Relaxed structures: Sb2STe2

In Sb2STe2, one Sb atom in 12 (site 4 of 6) was replaced by Ge, Sn or Bi. All runs used one cell of 30 atoms, in which the atoms and the lattice relaxed.

Sb2STe2 (P1), relaxed in PBE+D3(BJ) (VASP):
30
Lattice="0.0093 8.2868 0.0191 2.3165 -0.0201 -9.8689 -10.7293 -2.0838 -0.0791" pbc="T T T"
Te -4.864 -0.033 -9.689
Te -4.859 4.111 -9.68
Sb -2.281 -0.025 -7.878
Sb -2.276 4.118 -7.868
Sb 1.136 2.049 -7.846
Sb -6.181 2.06 -7.798
Sb -6.176 6.204 -7.789
Sb 1.14 6.193 -7.836
S -7.399 -0.039 -6.505
S 0.007 -0.026 -6.511
S -7.394 4.105 -6.495
S 0.012 4.118 -6.502
Te -3.582 2.045 -6.151
Te -3.577 6.189 -6.141
Te -4.949 -0.005 -3.765
Te -1.028 2.07 -3.818
Te -4.944 4.139 -3.756
Te -1.023 6.213 -3.808
S -8.301 2.063 -3.361
S -8.297 6.206 -3.352
Sb -2.369 0.003 -2.133
Sb -2.364 4.146 -2.123
Sb -9.415 -0.023 -2.047
Sb -6.078 2.066 -1.957
Sb -9.411 4.121 -2.037
Sb -6.074 6.209 -1.948
Te -3.536 2.07 -0.089
Te -3.531 6.214 -0.079
Te -0.017 0 -0.021
Te -0.013 4.144 -0.012

Sb2STe2 (P1), relaxed in PBE+D3 (CP2K):
30
Lattice="0.0077 8.4419 0.0197 2.3521 -0.0214 -9.9526 -10.9065 -2.1206 -0.0828" pbc="T T T"
Te -4.944 -0.033 -9.778
Te -4.94 4.188 -9.768
Sb -2.311 -0.024 -7.945
Sb -6.275 2.11 -7.882
Sb 1.159 2.078 -7.914
Sb -2.307 4.197 -7.935
Sb -6.271 6.331 -7.873
Sb 1.163 6.299 -7.904
S -7.524 -0.045 -6.583
S 0.005 -0.027 -6.579
S -7.52 4.176 -6.573
S 0.009 4.194 -6.569
Te -3.641 2.085 -6.228
Te -3.637 6.306 -6.218
Te -5.028 -0.002 -3.775
Te -1.058 2.109 -3.815
Te -5.024 4.219 -3.765
Te -1.054 6.33 -3.805
S -8.442 2.106 -3.386
S -8.438 6.327 -3.376
Sb -9.57 -0.028 -2.059
Sb -2.414 0.004 -2.139
Sb -2.41 4.225 -2.129
Sb -6.188 2.11 -1.986
Sb -9.567 4.192 -2.049
Sb -6.184 6.331 -1.976
Te -3.607 2.11 -0.087
Te -3.603 6.331 -0.078
Te -0.016 0 -0.022
Te -0.012 4.221 -0.012

Ge substituting for Sb (site 4 of 6) in Sb2STe2 (P1), 1 in 12, relaxed in PBE+D3(BJ) (VASP):
30
Lattice="0.0147 8.1809 0.0354 2.3304 -0.0368 -9.819 -10.7361 -2.0644 -0.069" pbc="T T T"
Te -4.825 -0.105 -9.675
Te -4.803 4.096 -9.64
Sb -6.107 2.026 -7.867
Sb 1.13 6.098 -7.852
Sb -2.308 -0.03 -7.833
Sb -2.275 4.048 -7.785
Sb 1.157 1.997 -7.726
Sb -6.235 6.071 -7.654
S 0.002 -0.022 -6.456
S -7.411 -0.101 -6.401
S 0.029 4.044 -6.422
S -7.369 4.055 -6.438
Te -3.616 1.998 -6.071
Te -3.591 6.085 -6.038
Te -1.034 2.042 -3.826
Te -1.004 6.141 -3.808
Te -4.97 -0.058 -3.699
Te -4.974 4.137 -3.686
S -8.257 2.014 -3.341
S -8.199 6.131 -3.303
Sb -9.371 -0.04 -2.075
Sb -2.393 -0.015 -2.14
Sb -2.387 4.113 -2.144
Sb -9.394 4.07 -1.982
Ge -6.103 6.126 -2.017
Sb -6.055 2.017 -1.876
Te -3.52 2.044 -0.067
Te -3.574 6.129 -0.053
Te -0.01 0.008 -0.023
Te -0.003 4.089 -0.02

Ge substituting for Sb (site 4 of 6) in Sb2STe2 (P1), 1 in 12, relaxed in PBE+D3 (CP2K):
30
Lattice="0.0075 8.3933 0.0121 2.4094 -0.0115 -9.9202 -10.8896 -2.1083 -0.0143" pbc="T T T"
Te -4.842 -0.03 -9.722
Te -4.803 4.213 -9.692
Sb -6.098 2.148 -7.965
Sb 1.23 6.292 -7.989
Sb -2.275 -0.011 -7.894
Sb -2.213 4.169 -7.829
Sb 1.21 2.053 -7.722
Sb -6.293 6.273 -7.712
S 0.067 0.037 -6.505
S 0.112 4.117 -6.474
S -7.392 4.249 -6.499
S -7.472 -0.119 -6.419
Te -3.581 2.085 -6.156
Te -3.556 6.274 -6.122
Te -1.089 2.097 -3.811
Te -1.048 6.295 -3.794
Te -5.031 -0.015 -3.734
Te -5.067 4.224 -3.731
S -8.376 6.351 -3.353
S -8.426 2.021 -3.329
Ge -6.241 6.317 -2.172
Sb -9.477 -0.033 -2.098
Sb -2.473 -0.017 -2.128
Sb -2.479 4.218 -2.147
Sb -6.159 2.076 -1.879
Sb -9.59 4.155 -1.884
Te -3.588 2.098 -0.071
Te -0.02 4.214 -0.029
Te -3.623 6.292 -0.03
Te -0.013 8.375 -0.005

Sn substituting for Sb (site 4 of 6) in Sb2STe2 (P1), 1 in 12, relaxed in PBE+D3(BJ) (VASP):
30
Lattice="0.0064 8.2222 0.0161 2.3647 -0.0168 -9.8443 -10.781 -2.0639 -0.0374" pbc="T T T"
Te -4.842 -0.024 -9.647
Te -4.83 4.089 -9.625
Sb -2.279 -0.02 -7.852
Sb 1.178 2.04 -7.781
Sb -6.16 2.056 -7.791
Sb -2.27 4.091 -7.83
Sb 1.171 6.146 -7.824
Sb -6.217 6.144 -7.704
S 0.024 -0.011 -6.48
S 0.05 4.082 -6.457
S -7.411 -0.06 -6.412
S -7.368 4.112 -6.417
Te -3.579 2.035 -6.108
Te -3.574 6.144 -6.087
Te -4.939 0.011 -3.754
Te -1.032 2.056 -3.824
Te -1.024 6.166 -3.817
Te -4.933 4.097 -3.749
S -8.315 2.034 -3.33
S -8.391 6.166 -3.331
Sb -2.396 0.002 -2.14
Sb -2.385 4.115 -2.142
Sb -9.455 -0.032 -2.024
Sb -9.466 4.112 -1.993
Sb -6.092 2.045 -1.936
Sn -6.106 6.165 -1.929
Te -3.543 2.054 -0.072
Te -0.014 -0.004 -0.012
Te -0.007 4.115 0.004
Te -3.526 6.165 -0.043

Sn substituting for Sb (site 4 of 6) in Sb2STe2 (P1), 1 in 12, relaxed in PBE+D3 (CP2K):
30
Lattice="0.0032 8.4104 0.0051 2.3891 -0.0047 -9.913 -10.9483 -2.1066 -0.0485" pbc="T T T"
Te -4.936 -0.006 -9.73
Te -4.902 4.199 -9.704
Sb 1.212 6.31 -7.972
Sb -2.341 -0.004 -7.931
Sb -6.23 2.164 -7.894
Sb -2.289 4.191 -7.874
Sb 1.163 2.075 -7.759
Sb -6.338 6.313 -7.748
S -7.554 -0.094 -6.455
S 0.007 0.047 -6.539
S 0.041 4.126 -6.508
S -7.471 4.242 -6.509
Te -3.65 2.103 -6.186
Te -3.621 6.301 -6.158
Te -5 0.017 -3.76
Te -1.078 2.104 -3.842
Te -5.029 4.187 -3.763
Te -1.052 6.306 -3.812
S -8.453 2.021 -3.372
S -8.52 6.362 -3.381
Sb -2.442 0.007 -2.152
Sb -2.445 4.209 -2.17
Sb -9.562 -0.014 -2.142
Sn -6.224 6.328 -1.997
Sb -6.192 2.085 -1.935
Sb -9.66 4.2 -1.945
Te -3.61 2.1 -0.086
Te -0.008 4.229 -0.007
Te -3.597 6.307 -0.049
Te 0 8.386 -0.001

Bi substituting for Sb (site 4 of 6) in Sb2STe2 (P1), 1 in 12, relaxed in PBE+D3(BJ) (VASP):
30
Lattice="0.011 8.3071 0.0179 2.3399 -0.0176 -9.8909 -10.758 -2.0911 -0.0598" pbc="T T T"
Te 2.339 4.131 -9.878
Te -4.864 0.001 -9.667
Te -4.876 4.095 -9.672
Sb -2.248 -0.028 -7.876
Sb 1.165 2.073 -7.919
Sb -2.281 4.131 -7.907
Sb -6.143 6.242 -7.837
Sb 1.166 6.192 -7.783
Sb -6.224 2.059 -7.728
S 0.025 -0.051 -6.524
S -7.391 -0.016 -6.511
S -7.404 4.089 -6.458
S 0.026 4.153 -6.526
Te -3.54 2.053 -6.177
Te -3.577 6.206 -6.162
Te -4.934 0.031 -3.79
Te -1.02 2.078 -3.81
Te -4.903 4.118 -3.773
Te -1.043 6.218 -3.814
S -8.324 2.096 -3.361
S -8.422 6.194 -3.365
Sb -2.373 0.013 -2.146
Sb -9.436 4.143 -2.08
Sb -2.358 4.142 -2.106
Sb -9.474 -0.056 -1.992
Sb -6.1 2.081 -2.016
Bi -6.069 6.221 -1.887
Te -3.551 2.071 -0.081
Te -3.496 6.231 -0.071
Te -0.023 0.003 -0.022

Bi substituting for Sb (site 4 of 6) in Sb2STe2 (P1), 1 in 12, relaxed in PBE+D3 (CP2K):
30
Lattice="0.0201 8.4906 0.0112 2.37 -0.0072 -9.9946 -10.929 -2.1488 -0.0659" pbc="T T T"
Te -8.546 2.054 -10.048
Te -4.926 -0.001 -9.777
Te -4.955 4.212 -9.793
Sb 1.21 2.153 -8.075
Sb -2.34 4.226 -8.023
Sb -6.186 6.443 -7.971
Sb -2.258 -0.032 -7.944
Sb -6.331 2.129 -7.798
Sb 1.166 6.308 -7.79
S 0.022 -0.111 -6.586
S -7.482 0.027 -6.623
S 0.021 4.282 -6.607
S -7.539 4.125 -6.525
Te -3.58 2.106 -6.27
Te -3.634 6.356 -6.271
Te -5.035 0.024 -3.805
Te -1.051 2.102 -3.802
Te -4.96 4.224 -3.789
Te -1.085 6.342 -3.833
S -8.438 2.209 -3.432
S -8.545 6.273 -3.4
Sb -2.44 0.005 -2.171
Sb -9.552 4.219 -2.178
Sb -6.213 2.155 -2.1
Sb -2.4 4.222 -2.117
Sb -9.666 -0.126 -1.951
Bi -6.148 6.357 -1.878
Te -3.618 2.11 -0.073
Te -3.555 6.358 -0.087
Te -0.028 0.023 -0.03
